Relaxed structures: TaN

In TaN, every N atom was replaced by C or P. Each began in the structure of TaN, and the atoms and the lattice relaxed within its symmetry.

TaC (P-62m), relaxed in LDA:
{"group": "P-62m", "cell": {"a": 5.215, "c": 2.974}, "sites": [["C", "3f", 0, 0.4077, 0], ["Ta", "1a", 0, 0, 0], ["Ta", "2d", "1/3", "2/3", 0.5]]}

TaP (P-62m), unstable to distortion according to a learned potential, relaxed in LDA:
{"group": "P-62m", "cell": {"a": 6.107, "c": 3.194}, "sites": [["P", "3f", 0, 0.3872, 0], ["Ta", "1a", 0, 0, 0], ["Ta", "2d", "1/3", "2/3", 0.5]]}

TaC (P-62m), held on the lattice of TaN, relaxed in LDA:
{"group": "P-62m", "cell": {"a": 5.15, "c": 2.874}, "sites": [["C", "3f", 0, 0.4056, 0], ["Ta", "1a", 0, 0, 0], ["Ta", "2d", "1/3", "2/3", 0.5]]}
